Relaxed structures: ScTiAl6

In ScTiAl6, every Sc atom was replaced by Zr, Lu or Hf. Each began in the structure of ScTiAl6, and the atoms and the lattice relaxed within its symmetry.

ScTiAl6 (P4/mmm), relaxed in AM05 (VASP):
{"group": "P4/mmm", "cell": {"a": 4.011, "c": 8.013}, "sites": [["Al", "1c", 0.5, 0.5, 0], ["Al", "1d", 0.5, 0.5, 0.5], ["Al", "4i", 0, 0.5, 0.2565], ["Sc", "1a", 0, 0, 0], ["Ti", "1b", 0, 0, 0.5]]}

ZrTiAl6 (P4/mmm), relaxed in PBEsol (our DFT code):
{"group": "P4/mmm", "cell": {"a": 4.012, "c": 8.021}, "sites": [["Al", "1c", 0.5, 0.5, 0], ["Al", "1d", 0.5, 0.5, 0.5], ["Al", "4i", 0, 0.5, 0.2584], ["Ti", "1b", 0, 0, 0.5], ["Zr", "1a", 0, 0, 0]]}

ZrTiAl6 (P4/mmm), relaxed in AM05 (VASP):
{"group": "P4/mmm", "cell": {"a": 4.011, "c": 8.018}, "sites": [["Al", "1c", 0.5, 0.5, 0], ["Al", "1d", 0.5, 0.5, 0.5], ["Al", "4i", 0, 0.5, 0.2583], ["Ti", "1b", 0, 0, 0.5], ["Zr", "1a", 0, 0, 0]]}

LuTiAl6 (P4/mmm), relaxed in PBEsol (our DFT code):
{"group": "P4/mmm", "cell": {"a": 4.053, "c": 8.077}, "sites": [["Al", "1c", 0.5, 0.5, 0], ["Al", "1d", 0.5, 0.5, 0.5], ["Al", "4i", 0, 0.5, 0.2608], ["Lu", "1a", 0, 0, 0], ["Ti", "1b", 0, 0, 0.5]]}

LuTiAl6 (P4/mmm), relaxed in AM05 (VASP):
{"group": "P4/mmm", "cell": {"a": 4.052, "c": 8.077}, "sites": [["Al", "1c", 0.5, 0.5, 0], ["Al", "1d", 0.5, 0.5, 0.5], ["Al", "4i", 0, 0.5, 0.2609], ["Lu", "1a", 0, 0, 0], ["Ti", "1b", 0, 0, 0.5]]}

HfTiAl6 (P4/mmm), relaxed in PBEsol (our DFT code):
{"group": "P4/mmm", "cell": {"a": 4.001, "c": 8.005}, "sites": [["Al", "1c", 0.5, 0.5, 0], ["Al", "1d", 0.5, 0.5, 0.5], ["Al", "4i", 0, 0.5, 0.2566], ["Hf", "1a", 0, 0, 0], ["Ti", "1b", 0, 0, 0.5]]}

HfTiAl6 (P4/mmm), relaxed in AM05 (VASP):
{"group": "P4/mmm", "cell": {"a": 4.0, "c": 8.002}, "sites": [["Al", "1c", 0.5, 0.5, 0], ["Al", "1d", 0.5, 0.5, 0.5], ["Al", "4i", 0, 0.5, 0.2566], ["Hf", "1a", 0, 0, 0], ["Ti", "1b", 0, 0, 0.5]]}
